Relaxed structures: Sn2GeSiO8

In Sn2GeSiO8, one Sn atom in 8 (site 2 of 2) was replaced by Nb, In or Sb. All runs used one cell of 48 atoms, in which the atoms and the lattice relaxed.

Nb substituting for Sn (site 2 of 2) in Sn2GeSiO8 (Cmm2), 1 in 8, spin-polarized, relaxed in PBEsol:
{"group": "Fmm2", "cell": {"a": 12.786, "b": 12.835, "c": 12.058}, "sites": [["Ge", "8c", 0, 0.2497, 0.9938], ["Ge", "8d", 0.2493, 0, 0.4944], ["Nb", "4a", 0, 0, 0.6229], ["O", "8c", 0, 0.145, 0.8825], ["O", "8c", 0, 0.1453, 0.3824], ["O", "8c", 0, 0.1547, 0.6153], ["O", "8c", 0, 0.1579, 0.1165], ["O", "8d", 0.0895, 0, 0.7648], ["O", "8d", 0.0912, 0, 0.2642], ["O", "8d", 0.0955, 0, 0.4872], ["O", "8d", 0.0975, 0, 0.9872], ["O", "16e", 0.1524, 0.2498, 0.4865], ["O", "16e", 0.1589, 0.2492, 0.7641], ["O", "16e", 0.2496, 0.1051, 0.3826], ["O", "16e", 0.2499, 0.093, 0.1166], ["Si", "4a", 0, 0, 0.3784], ["Si", "4a", 0, 0, 0.8795], ["Si", "8b", 0.25, 0.25, 0.3785], ["Sn", "4a", 0, 0, 0.1226], ["Sn", "8b", 0.25, 0.25, 0.122], ["Sn", "8c", 0, 0.2499, 0.7549], ["Sn", "8d", 0.249, 0, 0.755]]}

In substituting for Sn (site 2 of 2) in Sn2GeSiO8 (Cmm2), 1 in 8, relaxed in PBEsol:
{"group": "Fmm2", "cell": {"a": 12.794, "b": 12.894, "c": 12.074}, "sites": [["Ge", "8c", 0, 0.25, 0.9954], ["Ge", "8d", 0.2478, 0, 0.4941], ["In", "4a", 0, 0, 0.6231], ["O", "8c", 0, 0.1456, 0.3822], ["O", "8c", 0, 0.1462, 0.8841], ["O", "8c", 0, 0.1555, 0.1169], ["O", "8c", 0, 0.1606, 0.6154], ["O", "8d", 0.0915, 0, 0.2638], ["O", "8d", 0.0918, 0, 0.7707], ["O", "8d", 0.098, 0, 0.9872], ["O", "8d", 0.0989, 0, 0.4808], ["O", "16e", 0.153, 0.2496, 0.9857], ["O", "16e", 0.1592, 0.2497, 0.2645], ["O", "16e", 0.2486, 0.0929, 0.6164], ["O", "16e", 0.25, 0.1058, 0.8826], ["Si", "4a", 0, 0, 0.3781], ["Si", "4a", 0, 0, 0.879], ["Si", "8b", 0.25, 0.25, 0.3781], ["Sn", "4a", 0, 0, 0.1225], ["Sn", "8b", 0.25, 0.25, 0.122], ["Sn", "8c", 0, 0.2495, 0.7543], ["Sn", "8d", 0.2487, 0, 0.7551]]}

Sb substituting for Sn (site 2 of 2) in Sn2GeSiO8 (Cmm2), 1 in 8, relaxed in PBEsol:
{"group": "Fmm2", "cell": {"a": 12.866, "b": 12.87, "c": 12.081}, "sites": [["Ge", "8c", 0, 0.2489, 0.9934], ["Ge", "8d", 0.2474, 0, 0.9945], ["O", "8c", 0, 0.1445, 0.8816], ["O", "8c", 0, 0.1446, 0.383], ["O", "8c", 0, 0.1561, 0.6168], ["O", "8c", 0, 0.1575, 0.1164], ["O", "8d", 0.0907, 0, 0.2652], ["O", "8d", 0.0909, 0, 0.7634], ["O", "8d", 0.0968, 0, 0.9861], ["O", "8d", 0.0968, 0, 0.4877], ["O", "16e", 0.1526, 0.25, 0.4863], ["O", "16e", 0.1591, 0.2499, 0.7645], ["O", "16e", 0.2494, 0.0928, 0.1166], ["O", "16e", 0.25, 0.1046, 0.8827], ["Sb", "4a", 0, 0, 0.6216], ["Si", "4a", 0, 0, 0.3776], ["Si", "4a", 0, 0, 0.8791], ["Si", "8b", 0.25, 0.25, 0.3785], ["Sn", "4a", 0, 0, 0.1226], ["Sn", "8b", 0.25, 0.25, 0.1221], ["Sn", "8c", 0, 0.249, 0.2555], ["Sn", "8d", 0.249, 0, 0.2552]]}
